Relaxed structures: Lu2AlNbO7

One point defect at a time was put into Lu2AlNbO7: O vacancy (site 2 of 5); O vacancy (site 4 of 5); Nb interstitial. The perfect cell has 33 atoms. Its lattice was held, and the atoms relaxed.

A neutral O vacancy (site 2 of 5) in Lu2AlNbO7 (Cm), 33-atom cell, relaxed in HSE06:
32
Lattice="-5.6264 0 -5.1396 -4.34 -4.6075 5.0785 -4.34 4.6075 5.0785" pbc="T T T"
Al -4.459 -0.087 -3.137
O -6.113 0.086 -2.4
Nb -7.893 0.047 -2.069
O -3.449 -0.002 -1.567
O -8.008 -1.531 -1.1
O -8.05 1.595 -1.008
Lu -6.695 -2.842 0.007
Lu -9.997 -1.786 -0.01
Lu -6.622 2.857 -0.034
O -8.646 -3.148 1.011
O -5.337 -1.46 1.039
O -5.307 1.478 1.015
O -9.566 -0.002 1.225
O -2.896 0.013 1.298
Al -5.469 0.016 2.012
O -7.136 0.038 2.631
Nb -8.917 0.03 2.988
O -11.116 0 3.491
O -4.494 0.026 3.543
O -5.699 -3.042 3.995
O -9.011 -1.536 3.993
O -9.043 1.569 4.013
O -5.744 3.016 4
Lu -7.686 -2.857 5.073
Lu -4.463 1.705 5.081
Lu -7.719 2.863 5.106
O -6.334 -1.5 6.146
O -6.384 1.438 6.122
O -10.547 -0.013 6.317
Al -6.502 -0.026 7.126
O -8.159 -0.041 7.768
Nb -9.951 -0.015 8.097

A neutral O vacancy (site 2 of 5) in Lu2AlNbO7 (Cm), 33-atom cell, relaxed in PBEsol:
32
Lattice="-5.6054 0 -5.1407 -4.3194 -4.5722 5.0748 -4.3194 4.5722 5.0748" pbc="T T T"
Al -4.425 -0.102 -3.148
O -6.085 0.085 -2.418
Nb -7.871 0.053 -2.071
O -3.438 -0.008 -1.552
O -7.976 -1.537 -1.102
O -8.019 1.604 -0.994
Lu -6.662 -2.818 0.003
Lu -9.95 -1.778 -0.016
Lu -6.581 2.833 -0.042
O -8.605 -3.112 1.005
O -5.31 -1.471 1.04
O -5.274 1.487 1.012
O -9.56 -0.004 1.215
O -2.923 0.013 1.295
Al -5.419 0.017 2.008
O -7.097 0.044 2.612
Nb -8.883 0.034 2.977
O -11.066 0.003 3.507
O -4.474 0.027 3.564
O -5.677 -2.989 3.981
O -8.968 -1.541 3.986
O -9.006 1.584 4.002
O -5.723 2.968 3.992
Lu -7.643 -2.834 5.064
Lu -4.441 1.693 5.076
Lu -7.679 2.839 5.101
O -6.297 -1.516 6.148
O -6.351 1.443 6.119
O -10.538 -0.019 6.306
Al -6.451 -0.029 7.123
O -8.115 -0.045 7.756
Nb -9.916 -0.015 8.087

A neutral O vacancy (site 2 of 5) in Lu2AlNbO7 (Cm), 33-atom cell, relaxed in r2SCAN:
32
Lattice="-5.6328 0 -5.1357 -4.3413 -4.5752 5.0706 -4.3413 4.5752 5.0706" pbc="T T T"
Al -4.467 -0.091 -3.129
O -6.109 0.097 -2.385
Nb -7.904 0.054 -2.074
O -3.459 -0.005 -1.564
O -8.021 -1.541 -1.112
O -8.07 1.611 -1.006
Lu -6.698 -2.815 0.003
Lu -10.003 -1.78 -0.019
Lu -6.619 2.828 -0.043
O -8.647 -3.12 1.013
O -5.336 -1.459 1.046
O -5.301 1.475 1.019
O -9.571 -0.002 1.202
O -2.892 0.011 1.279
Al -5.468 0.016 2.019
O -7.13 0.041 2.635
Nb -8.924 0.031 2.972
O -11.124 0 3.49
O -4.497 0.026 3.546
O -5.712 -2.995 3.974
O -9.022 -1.549 3.974
O -9.058 1.58 3.999
O -5.763 2.965 3.978
Lu -7.686 -2.833 5.061
Lu -4.464 1.706 5.077
Lu -7.721 2.835 5.098
O -6.33 -1.503 6.146
O -6.384 1.433 6.121
O -10.554 -0.015 6.288
Al -6.502 -0.029 7.126
O -8.154 -0.047 7.768
Nb -9.961 -0.018 8.075

A neutral O vacancy (site 4 of 5) in Lu2AlNbO7 (Cm), 33-atom cell, relaxed in HSE06:
32
Lattice="-5.6264 0 -5.1396 -4.34 -4.6075 5.0785 -4.34 4.6075 5.0785" pbc="T T T"
Al -4.428 0 -3.07
O -6.096 0 -2.447
Nb -7.874 0 -2.088
O -3.449 0 -1.552
O -7.983 -1.558 -1.076
O -7.983 1.558 -1.076
Lu -6.68 -2.849 0.048
Lu -6.68 2.849 0.048
O -8.639 -3.142 1.015
O -5.324 -1.463 1.037
O -5.324 1.463 1.037
O -8.639 3.142 1.015
O -9.565 0 1.246
O -2.884 0 1.28
Al -5.47 0 2.035
O -7.142 0 2.665
Nb -8.927 0 3.009
O -11.168 0 3.539
O -4.462 0 3.543
O -5.741 -2.989 3.941
O -5.741 2.989 3.941
O -9.052 -1.555 4.017
O -9.052 1.555 4.017
Lu -7.693 -2.837 5.106
Lu -4.384 -1.767 5.102
Lu -4.384 1.767 5.102
Lu -7.693 2.837 5.106
O -6.321 -1.481 6.144
O -6.321 1.481 6.144
Al -6.501 0 7.118
O -8.234 0 7.563
Nb -9.979 0 8.093

A neutral O vacancy (site 4 of 5) in Lu2AlNbO7 (Cm), 33-atom cell, relaxed in PBEsol:
32
Lattice="-5.6054 0 -5.1407 -4.3194 -4.5722 5.0748 -4.3194 4.5722 5.0748" pbc="T T T"
Al -4.384 0 -3.072
O -6.064 0 -2.461
Nb -7.847 0 -2.094
O -3.436 0 -1.527
O -7.949 -1.567 -1.079
O -7.949 1.567 -1.079
Lu -6.649 -2.831 0.047
Lu -6.649 2.831 0.047
O -8.6 -3.096 1.013
O -5.297 -1.474 1.041
O -5.297 1.474 1.041
O -8.6 3.096 1.013
O -9.562 0 1.235
O -2.908 0 1.275
Al -5.427 0 2.036
O -7.109 0 2.652
Nb -8.9 0 3.001
O -11.126 0 3.552
O -4.442 0 3.565
O -5.714 -2.949 3.931
O -5.714 2.949 3.931
O -9.018 -1.567 4.007
O -9.018 1.567 4.007
Lu -7.657 -2.813 5.1
Lu -4.357 -1.756 5.097
Lu -4.357 1.756 5.097
Lu -7.657 2.813 5.1
O -6.287 -1.492 6.138
O -6.287 1.492 6.138
Al -6.451 0 7.11
O -8.2 0 7.526
Nb -9.944 0 8.078

A neutral O vacancy (site 4 of 5) in Lu2AlNbO7 (Cm), 33-atom cell, relaxed in r2SCAN:
32
Lattice="-5.6328 0 -5.1357 -4.3413 -4.5752 5.0706 -4.3413 4.5752 5.0706" pbc="T T T"
Al -4.428 0 -3.057
O -6.092 0 -2.436
Nb -7.882 0 -2.095
O -3.457 0 -1.539
O -7.996 -1.571 -1.084
O -7.996 1.571 -1.084
Lu -6.685 -2.829 0.047
Lu -6.685 2.829 0.047
O -8.642 -3.11 1.02
O -5.323 -1.463 1.043
O -5.323 1.463 1.043
O -8.642 3.11 1.02
O -9.571 0 1.222
O -2.883 0 1.26
Al -5.47 0 2.041
O -7.136 0 2.67
Nb -8.934 0 2.993
O -11.184 0 3.542
O -4.465 0 3.546
O -5.753 -2.944 3.919
O -5.753 2.944 3.919
O -9.068 -1.567 3.998
O -9.068 1.567 3.998
Lu -7.695 -2.81 5.095
Lu -4.384 -1.762 5.091
Lu -4.384 1.762 5.091
Lu -7.695 2.81 5.095
O -6.315 -1.481 6.142
O -6.315 1.481 6.142
Al -6.5 0 7.117
O -8.233 0 7.54
Nb -9.99 0 8.066

A neutral Nb interstitial in Lu2AlNbO7 (Cm), 33-atom cell, spin-polarized, relaxed in HSE06:
34
Lattice="-5.6264 0 -5.1396 -4.34 -4.6075 5.0785 -4.34 4.6075 5.0785" pbc="T T T"
Al -4.391 0.049 -2.966
O -5.992 0.261 -2.241
Nb -8.02 0.028 -2.118
O -3.396 0.044 -1.473
O -8.024 1.795 -1.204
O -7.892 -1.572 -1.055
Lu -9.938 1.894 -0.053
Lu -6.587 -2.837 0.016
Lu -9.865 -1.63 0.005
Lu -6.677 2.74 0.306
O -9.191 0.235 1.025
O -5.221 -1.555 1.084
O -5.279 1.361 1.148
O -8.683 3.233 1.103
O -2.785 -0.05 1.222
O -8.63 -2.991 1.267
Al -5.463 -0.118 2.092
Nb -10.544 -2.308 2.679
O -7.052 -0.249 2.779
Nb -8.894 -0.086 2.869
O -11.085 -0.181 3.412
O -4.428 0.009 3.554
O -9.081 1.525 3.963
O -5.693 3.093 3.953
O -5.671 -2.967 4.131
O -9.078 -1.636 4.112
Lu -7.687 2.784 5.03
Lu -7.677 -2.85 5.151
O -6.285 1.466 6.078
O -6.302 -1.471 6.298
O -10.599 0.035 6.403
Al -6.529 0.094 7.133
O -8.149 0.157 7.776
Nb -9.933 0.113 8.161

A neutral Nb interstitial in Lu2AlNbO7 (Cm), 33-atom cell, spin-polarized, relaxed in PBEsol:
34
Lattice="-5.6054 0 -5.1407 -4.3194 -4.5722 5.0748 -4.3194 4.5722 5.0748" pbc="T T T"
Al -4.375 0.029 -2.933
Nb -7.969 0.069 -2.136
O -5.953 0.163 -2.117
O -3.364 0.027 -1.452
O -8.008 1.804 -1.206
O -7.858 -1.576 -1.105
Lu -6.566 -2.779 0.035
Lu -9.826 -1.632 -0.018
Lu -9.899 1.874 -0.038
Lu -6.646 2.743 0.272
O -9.164 0.203 1.025
O -5.22 -1.522 1.077
O -5.232 1.418 1.143
O -8.641 3.186 1.108
O -2.842 -0.085 1.223
O -8.631 -2.968 1.275
Al -5.416 -0.068 2.087
Nb -10.548 -2.358 2.636
O -7.008 -0.137 2.799
Nb -8.864 -0.09 2.879
O -11.018 -0.249 3.408
O -4.381 0.046 3.561
O -9.012 -1.711 4.004
O -9.064 1.513 3.975
O -5.664 3.043 3.957
O -5.655 -2.91 4.093
Lu -7.65 2.755 5.015
Lu -7.619 -2.827 5.15
O -6.244 1.492 6.091
O -6.278 -1.435 6.245
O -10.557 0.045 6.373
Al -6.478 0.102 7.13
O -8.093 0.161 7.788
Nb -9.89 0.105 8.145

A neutral Nb interstitial in Lu2AlNbO7 (Cm), 33-atom cell, spin-polarized, relaxed in r2SCAN:
34
Lattice="-5.6328 0 -5.1357 -4.3413 -4.5752 5.0706 -4.3413 4.5752 5.0706" pbc="T T T"
Al -4.42 0.031 -2.927
Nb -8.019 0.055 -2.132
O -5.988 0.198 -2.119
O -3.387 0.039 -1.47
O -8.052 1.803 -1.209
O -7.91 -1.589 -1.102
Lu -6.593 -2.822 -0.012
Lu -9.871 -1.63 -0.003
Lu -9.954 1.886 -0.049
Lu -6.685 2.709 0.309
O -9.146 0.224 0.993
O -5.232 -1.559 1.081
O -5.275 1.356 1.147
O -8.694 3.2 1.112
O -2.798 -0.071 1.206
O -8.657 -2.99 1.268
Al -5.464 -0.121 2.094
Nb -10.587 -2.315 2.661
O -7.039 -0.23 2.816
Nb -8.897 -0.085 2.854
O -11.089 -0.172 3.41
O -4.414 0.023 3.546
O -9.091 1.544 3.922
O -5.695 3.051 3.927
O -5.693 -2.909 4.111
O -9.08 -1.655 4.075
Lu -7.69 2.762 5.008
Lu -7.673 -2.815 5.145
O -6.274 1.48 6.076
O -6.333 -1.43 6.273
O -10.572 0.029 6.357
Al -6.533 0.117 7.135
O -8.135 0.194 7.803
Nb -9.938 0.122 8.135
